Relaxed structures: InNaO

In InNaO, every Na atom was replaced by Li, Ag or Au. Each began in the structure of InNaO, and the atoms and the lattice relaxed within its symmetry.

InAgO (P4/mmm), held on the lattice of InNaO, relaxed in PBEsol (VASP):
{"group": "P4/mmm", "cell": {"a": 3.347, "c": 4.445}, "sites": [["Ag", "1d", 0.5, 0.5, 0.5], ["In", "1a", 0, 0, 0], ["O", "1b", 0, 0, 0.5]]}
